Relaxed structures: Ti2MoSi6

In Ti2MoSi6, one Mo atom in 4 was replaced by V or W. All runs used one cell of 36 atoms, in which the atoms and the lattice relaxed.

V substituting for Mo in Ti2MoSi6 (C222), 1 in 4, relaxed in r2SCAN:
{"group": "F222", "cell": {"a": 9.345, "b": 12.961, "c": 16.219}, "sites": [["Mo", "4a", 0, 0, 0], ["Mo", "8i", 0.25, 0.0002, 0.25], ["Si", "8g", 0, 0, 0.167], ["Si", "8g", 0, 0, 0.3344], ["Si", "16k", 0.1181, 0.1664, 0.2898], ["Si", "16k", 0.1183, 0.1661, 0.79], ["Si", "16k", 0.1287, 0.1648, 0.4605], ["Si", "16k", 0.1321, 0.1668, 0.9604], ["Si", "16k", 0.2476, 0.0001, 0.5817], ["Ti", "16k", 0.1248, 0.1669, 0.6249], ["Ti", "16k", 0.1253, 0.1671, 0.1248], ["V", "4b", 0, 0, 0.5]]}

V substituting for Mo in Ti2MoSi6 (C222), 1 in 4, relaxed in PBEsol:
{"group": "F222", "cell": {"a": 9.31, "b": 12.937, "c": 16.149}, "sites": [["Mo", "4a", 0, 0, 0], ["Mo", "8i", 0.25, 0.0002, 0.25], ["Si", "8g", 0, 0, 0.1668], ["Si", "8g", 0, 0, 0.3346], ["Si", "16k", 0.119, 0.1666, 0.2902], ["Si", "16k", 0.1191, 0.1663, 0.7903], ["Si", "16k", 0.128, 0.1649, 0.4601], ["Si", "16k", 0.1312, 0.167, 0.96], ["Si", "16k", 0.2477, 0.0001, 0.582], ["Ti", "16k", 0.1248, 0.1669, 0.625], ["Ti", "16k", 0.1254, 0.167, 0.1248], ["V", "4b", 0, 0, 0.5]]}

W substituting for Mo in Ti2MoSi6 (C222), 1 in 4, relaxed in r2SCAN:
{"group": "F222", "cell": {"a": 9.37, "b": 12.966, "c": 16.243}, "sites": [["Mo", "4a", 0, 0, 0], ["Mo", "8i", 0.25, 0, 0.75], ["Si", "8g", 0, 0, 0.1671], ["Si", "8g", 0, 0, 0.3327], ["Si", "16k", 0.1181, 0.1664, 0.2897], ["Si", "16k", 0.1182, 0.1664, 0.7899], ["Si", "16k", 0.1318, 0.1664, 0.96], ["Si", "16k", 0.1325, 0.1665, 0.46], ["Si", "16k", 0.2498, 0, 0.0829], ["Ti", "16k", 0.1247, 0.1666, 0.6248], ["Ti", "16k", 0.1247, 0.167, 0.125], ["W", "4b", 0, 0, 0.5]]}

W substituting for Mo in Ti2MoSi6 (C222), 1 in 4, relaxed in PBEsol:
{"group": "F222", "cell": {"a": 9.335, "b": 12.944, "c": 16.173}, "sites": [["Mo", "4a", 0, 0, 0], ["Mo", "8i", 0.25, 0, 0.75], ["Si", "8g", 0, 0, 0.1669], ["Si", "8g", 0, 0, 0.3328], ["Si", "16k", 0.119, 0.1665, 0.2901], ["Si", "16k", 0.119, 0.1665, 0.7902], ["Si", "16k", 0.1309, 0.1666, 0.9597], ["Si", "16k", 0.1317, 0.1668, 0.4596], ["Si", "16k", 0.2497, 0, 0.0831], ["Ti", "16k", 0.1247, 0.1665, 0.6248], ["Ti", "16k", 0.1247, 0.1669, 0.125], ["W", "4b", 0, 0, 0.5]]}
